Crystal record: Hf3ScPd2Au6 (I4mm)

Hf3ScPd2Au6 was built from Zr2PdAu3 (P4mm) by replacing Zr by Sc, then replacing 75% of the Sc by Hf in an ordered pattern.

Method
We optimised the atoms and lattice with plane-wave r2SCAN, keeping the symmetry. For comparison we relaxed it with PBEsol and the machine-learned potential PET-OMat-S.

Computing times, on virtual CPUs of a shared AMD EPYC server
Method | k-points | One run
r2SCAN | 7×7×7 | 3.2 min on 1 CPU
PBEsol | 7×7×7 | 1.8 min on 1 CPU
PET-OMat-S | n/a | under 1 s on 1 CPU
One run is the wall time to compute the 12-atom cell from scratch, at fixed geometry with those k-points, plus any analysis of its bands, orbitals and charges, which differs between methods.

The density of states is a broadened average over interpolated bands, and can be 20% or more from the value at the Fermi level itself.

Structure
The crystal is tetragonal (I4mm). Its primitive cell in POSCAR format:
Hf3ScPd2Au6
1.0
-3.5211 3.5211 0
-3.5211 -3.5211 0
3.5211 0 8.672
Hf Sc Pd Au
3 1 2 6
Direct
0.0003 0.0003 0.0006
0.5003 0.5003 0.0006
0.2452 0.7452 0.4904
0.7452 0.2452 0.4904
0.1652 0.1652 0.3304
0.6652 0.6652 0.3304
0.3287 0.3287 0.6575
0.8287 0.8287 0.6575
0.0825 0.5825 0.165
0.5813 0.0813 0.1626
0.4153 0.9153 0.8306
0.9169 0.4169 0.8337

Stability
At 0 K, r2SCAN finds no imaginary vibration at the zone centre.

Properties
Formation energy (eV/atom): r2SCAN gives −0.770, PBEsol gives −0.760, PET-OMat-S gives −0.745
Volume per atom (Å³): r2SCAN gives 17.92, PBEsol gives 17.54, PET-OMat-S gives 18.24
Bulk modulus (GPa): PBEsol gives 171, PET-OMat-S gives 148
Density of states within 0.4 eV of E_F (states/eV per atom): r2SCAN gives 0.32, PBEsol gives 0.36
Shear modulus (GPa): PBEsol gives 55, PET-OMat-S gives 55
Debye temperature from elasticity (K): PBEsol gives 241, PET-OMat-S gives 242

It has no band gap in r2SCAN.